Relaxed structures: IrPtSi2

Films of IrPtSi2 with (100) faces were cut to different thicknesses. Each has the bulk's composition, and bare surfaces. Indices refer to the conventional cell of the ordered crystal (Pmn21). The in-plane lattice was held at the bulk's, and all atoms relaxed.

The (100) surface of IrPtSi2 (Pmn21), 3.5 Å film, relaxed in r2SCAN (VASP):
8
Lattice="5.4495 0 0 0 6.0525 0 0 0 14.7711" pbc="T T F"
Si 2.725 0 6.177
Si 0 3.026 6.177
Ir 1.362 1.513 7.386
Pt 4.087 1.513 7.386
Pt 1.362 4.539 7.386
Ir 4.087 4.539 7.386
Si 0 0 8.594
Si 2.725 3.026 8.594

The (100) surface of IrPtSi2 (Pmn21), 5.3 Å film, relaxed in r2SCAN (VASP):
12
Lattice="5.4495 0 0 0 6.0525 0 0 0 16.5422" pbc="T T F"
Ir 1.326 1.249 6.617
Pt 4.04 1.781 6.603
Si 0.39 3.368 6.6
Si 3.1 5.683 6.582
Si 5.182 0.527 8.271
Si 2.393 2.508 8.271
Ir 4.088 4.32 8.271
Pt 1.365 4.799 8.271
Ir 1.326 1.249 9.926
Pt 4.04 1.781 9.939
Si 0.39 3.368 9.943
Si 3.1 5.683 9.961

The (100) surface of IrPtSi2 (Pmn21), 7.1 Å film, relaxed in r2SCAN (VASP):
16
Lattice="5.4495 0 0 0 6.0525 0 0 0 18.3133" pbc="T T F"
Si 3.011 5.703 6.546
Pt 3.937 1.781 6.625
Si 0.298 3.337 6.588
Ir 1.231 1.243 6.712
Ir 4.029 4.303 8.135
Pt 1.308 4.816 8.206
Si 5.052 0.493 8.273
Si 2.328 2.534 8.302
Si 0.397 3.519 10.041
Si 3.122 5.561 10.011
Pt 4.142 1.79 10.107
Ir 1.42 1.276 10.178
Ir 4.219 4.269 11.602
Si 5.152 0.311 11.725
Pt 1.513 4.808 11.688
Si 2.439 2.677 11.767
